Relaxed structures: BaAu3Ga2

One point defect at a time was put into BaAu3Ga2: Ga-on-Ba antisite; Au vacancy. The perfect cell has 36 atoms. Its lattice was held, and the atoms relaxed.

A neutral Ga-on-Ba antisite in BaAu3Ga2 (P6/mmm), 36-atom cell, relaxed in r2SCAN:
{"group": "R-3m", "cell": {"a": 10.773, "c": 23.414}, "sites": [["Au", "18h", 0.0003, 0.5001, 0.0687], ["Au", "18h", 0.0155, 0.5078, 0.2473], ["Au", "18h", 0.0419, 0.5209, 0.4253], ["Ba", "3b", 0, 0, 0.5], ["Ba", "6c", 0, 0, 0.1495], ["Ba", "6c", 0, 0, 0.3313], ["Ga", "3a", 0, 0, 0], ["Ga", "18f", 0, 0.2982, 0], ["Ga", "18g", 0, 0.3231, 0.5]]}

A neutral Ga-on-Ba antisite in BaAu3Ga2 (P6/mmm), 36-atom cell, relaxed in PBEsol:
{"group": "R-3m", "cell": {"a": 10.589, "c": 23.513}, "sites": [["Au", "18h", 0.0001, 0.5001, 0.0706], ["Au", "18h", 0.0158, 0.5079, 0.2477], ["Au", "18h", 0.0354, 0.5177, 0.4242], ["Ba", "3b", 0, 0, 0.5], ["Ba", "6c", 0, 0, 0.1514], ["Ba", "6c", 0, 0, 0.3313], ["Ga", "3a", 0, 0, 0], ["Ga", "18f", 0, 0.2995, 0], ["Ga", "18g", 0, 0.3228, 0.5]]}

A neutral Au vacancy in BaAu3Ga2 (P6/mmm), 36-atom cell, relaxed in r2SCAN:
{"group": "C2/m", "cell": {"a": 16.803, "b": 10.773, "c": 9.98, "beta": 119.72}, "sites": [["Au", "2a", 0, 0, 0], ["Au", "4e", 0.25, 0.25, 0], ["Au", "4f", 0.25, 0.25, 0.5], ["Au", "4i", 0.1551, 0.5, 0.3358], ["Au", "4i", 0.1566, 0, 0.8143], ["Au", "8j", 0.0865, 0.2431, 0.1674], ["Au", "8j", 0.0892, 0.2622, 0.6703], ["Ba", "4i", 0.0835, 0.5, 0.9163], ["Ba", "4i", 0.0844, 0, 0.4171], ["Ba", "4i", 0.2488, 0.5, 0.7475], ["Ga", "8j", 0.0783, 0.3306, 0.4129], ["Ga", "8j", 0.0817, 0.1673, 0.9107], ["Ga", "8j", 0.2479, 0.3404, 0.2511]]}

A neutral Au vacancy in BaAu3Ga2 (P6/mmm), 36-atom cell, relaxed in PBEsol:
{"group": "C2/m", "cell": {"a": 16.826, "b": 10.589, "c": 9.94, "beta": 120.74}, "sites": [["Au", "2a", 0, 0, 0], ["Au", "4e", 0.25, 0.25, 0], ["Au", "4f", 0.25, 0.25, 0.5], ["Au", "4i", 0.1591, 0.5, 0.3395], ["Au", "4i", 0.1599, 0, 0.8223], ["Au", "8j", 0.0861, 0.2457, 0.1679], ["Au", "8j", 0.088, 0.2583, 0.6687], ["Ba", "4i", 0.0835, 0.5, 0.9163], ["Ba", "4i", 0.0837, 0, 0.4165], ["Ba", "4i", 0.2494, 0.5, 0.7489], ["Ga", "8j", 0.0782, 0.3329, 0.4141], ["Ga", "8j", 0.0816, 0.1679, 0.9121], ["Ga", "8j", 0.2484, 0.3402, 0.2509]]}
